Relaxed structures: NaAl2TaO6

In NaAl2TaO6, a fraction x of the Al atoms was replaced by Ti. Every composition used one cell of 10 atoms with 2 of these sites, and the atoms and the lattice relaxed.

NaAl2TaO6 (R-3), relaxed in PBEsol (VASP):
{"group": "R-3", "cell": {"a": 5.15, "c": 14.359}, "sites": [["Al", "6c", 0, 0, 0.308], ["Na", "3a", 0, 0, 0], ["O", "18f", 0.0189, 0.4001, 0.0769], ["Ta", "3b", 0, 0, 0.5]]}

NaAl2TaO6 (R-3), relaxed in N12 (VASP):
{"group": "R-3", "cell": {"a": 5.113, "c": 14.262}, "sites": [["Al", "6c", 0, 0, 0.3072], ["Na", "3a", 0, 0, 0], ["O", "18f", 0.0183, 0.6166, 0.0768], ["Ta", "3b", 0, 0, 0.5]]}

NaAl2TaO6 (R-3), relaxed in PBEsol0 (VASP):
{"group": "R-3", "cell": {"a": 5.1, "c": 14.28}, "sites": [["Al", "6c", 0, 0, 0.3082], ["Na", "3a", 0, 0, 0], ["O", "18f", 0.0193, 0.4006, 0.0767], ["Ta", "3b", 0, 0, 0.5]]}

NaTiAlTaO6 (R3), spin-polarized, relaxed in N12 (VASP):
{"group": "R3", "cell": {"a": 5.243, "c": 14.267}, "sites": [["Al", "3a", 0, 0, 0.3106], ["Na", "3a", 0, 0, 0.9971], ["O", "9b", 0.0343, 0.2983, 0.4103], ["O", "9b", 0.0666, 0.7257, 0.2555], ["Ta", "3a", 0, 0, 0.5049], ["Ti", "3a", 0, 0, 0.6901]]}

NaTiAlTaO6 (R3), spin-polarized, relaxed in PBEsol0 (VASP):
{"group": "R3", "cell": {"a": 5.24, "c": 14.257}, "sites": [["Al", "3a", 0, 0, 0.3105], ["Na", "3a", 0, 0, 0.9951], ["O", "9b", 0.0278, 0.2951, 0.4109], ["O", "9b", 0.0687, 0.7253, 0.2559], ["Ta", "3a", 0, 0, 0.5034], ["Ti", "3a", 0, 0, 0.6907]]}

NaTi2TaO6 (R-3), relaxed in N12 (VASP):
{"group": "R-3", "cell": {"a": 5.311, "c": 14.31}, "sites": [["Na", "3a", 0, 0, 0], ["O", "18f", 0.0167, 0.392, 0.0797], ["Ta", "3b", 0, 0, 0.5], ["Ti", "6c", 0, 0, 0.3128]]}
